Relaxed structures: TiCuAgF8

Hydrostatic pressure was applied to TiCuAgF8. The atoms and the lattice relaxed at each pressure.

TiCuAgF8 (P3m1), spin-polarized, unstable to distortion according to a learned potential, relaxed in PBEsol (VASP):
{"group": "P3m1", "cell": {"a": 6.346, "c": 4.032}, "sites": [["Ag", "1c", "2/3", "1/3", 0.7536], ["Cu", "1b", "1/3", "2/3", 0.2408], ["F", "1b", "1/3", "2/3", 0.7426], ["F", "1c", "2/3", "1/3", 0.2532], ["F", "3d", 0.1524, 0.3047, 0.245], ["F", "3d", 0.2722, 0.1361, 0.7504], ["Ti", "1a", 0, 0, 0.0235]]}

TiCuAgF8 (P3m1), at 4 GPa, spin-polarized, relaxed in r2SCAN (VASP):
{"group": "P3m1", "cell": {"a": 6.276, "c": 3.991}, "sites": [["Ag", "1c", "2/3", "1/3", 0.7431], ["Cu", "1b", "1/3", "2/3", 0.2492], ["F", "1b", "1/3", "2/3", 0.7501], ["F", "1c", "2/3", "1/3", 0.243], ["F", "3d", 0.1522, 0.3045, 0.2501], ["F", "3d", 0.2721, 0.136, 0.7463], ["Ti", "1a", 0, 0, 0.0253]]}

TiCuAgF8 (P3m1), at 4 GPa, spin-polarized, relaxed in PBEsol (VASP) (doubtful):
{"group": "P3m1", "cell": {"a": 6.255, "c": 3.983}, "sites": [["Ag", "1c", "2/3", "1/3", 0.7491], ["Cu", "1b", "1/3", "2/3", 0.2447], ["F", "1b", "1/3", "2/3", 0.7465], ["F", "1c", "2/3", "1/3", 0.2487], ["F", "3d", 0.1528, 0.3057, 0.2494], ["F", "3d", 0.2727, 0.1363, 0.7458], ["Ti", "1a", 0, 0, 0.0256]]}

TiCuAgF8 (P3m1), at 8 GPa, spin-polarized, relaxed in r2SCAN (VASP):
{"group": "P3m1", "cell": {"a": 6.2, "c": 3.957}, "sites": [["Ag", "1c", "2/3", "1/3", 0.7381], ["Cu", "1b", "1/3", "2/3", 0.2513], ["F", "1b", "1/3", "2/3", 0.7527], ["F", "1c", "2/3", "1/3", 0.2382], ["F", "3d", 0.1526, 0.3052, 0.254], ["F", "3d", 0.2723, 0.1362, 0.7435], ["Ti", "1a", 0, 0, 0.027]]}

TiCuAgF8 (P3m1), at 8 GPa, spin-polarized, relaxed in PBEsol (VASP) (doubtful):
{"group": "P3m1", "cell": {"a": 6.177, "c": 3.944}, "sites": [["Ag", "1c", "2/3", "1/3", 0.7449], ["Cu", "1b", "1/3", "2/3", 0.2487], ["F", "1b", "1/3", "2/3", 0.7499], ["F", "1c", "2/3", "1/3", 0.2447], ["F", "3d", 0.1532, 0.3065, 0.2529], ["F", "3d", 0.273, 0.1365, 0.7419], ["Ti", "1a", 0, 0, 0.0274]]}

TiCuAgF8 (P3m1), at 12 GPa, spin-polarized, relaxed in r2SCAN (VASP):
{"group": "P3m1", "cell": {"a": 6.135, "c": 3.929}, "sites": [["Ag", "1c", "2/3", "1/3", 0.7328], ["Cu", "1b", "1/3", "2/3", 0.2554], ["F", "1b", "1/3", "2/3", 0.7563], ["F", "1c", "2/3", "1/3", 0.2329], ["F", "3d", 0.1529, 0.3057, 0.2573], ["F", "3d", 0.2724, 0.1362, 0.7408], ["Ti", "1a", 0, 0, 0.0283]]}

TiCuAgF8 (P3m1), at 12 GPa, spin-polarized, relaxed in PBEsol (VASP) (doubtful):
{"group": "P3m1", "cell": {"a": 6.111, "c": 3.913}, "sites": [["Ag", "1c", "2/3", "1/3", 0.7419], ["Cu", "1b", "1/3", "2/3", 0.2517], ["F", "1b", "1/3", "2/3", 0.7528], ["F", "1c", "2/3", "1/3", 0.2416], ["F", "3d", 0.1535, 0.3069, 0.2558], ["F", "3d", 0.2731, 0.1366, 0.7387], ["Ti", "1a", 0, 0, 0.0285]]}

TiCuAgF8 (P3m1), at 16 GPa, spin-polarized, relaxed in r2SCAN (VASP):
{"group": "P3m1", "cell": {"a": 6.075, "c": 3.905}, "sites": [["Ag", "1c", "2/3", "1/3", 0.7231], ["Cu", "1b", "1/3", "2/3", 0.2631], ["F", "1b", "1/3", "2/3", 0.7624], ["F", "1c", "2/3", "1/3", 0.2235], ["F", "3d", 0.153, 0.306, 0.2607], ["F", "3d", 0.2725, 0.1363, 0.7389], ["Ti", "1a", 0, 0, 0.0294]]}

TiCuAgF8 (P3m1), at 16 GPa, spin-polarized, relaxed in PBEsol (VASP) (doubtful):
{"group": "P3m1", "cell": {"a": 6.053, "c": 3.887}, "sites": [["Ag", "1c", "2/3", "1/3", 0.7388], ["Cu", "1b", "1/3", "2/3", 0.2548], ["F", "1b", "1/3", "2/3", 0.7556], ["F", "1c", "2/3", "1/3", 0.2386], ["F", "3d", 0.1536, 0.3073, 0.2584], ["F", "3d", 0.2732, 0.1366, 0.7359], ["Ti", "1a", 0, 0, 0.0294]]}
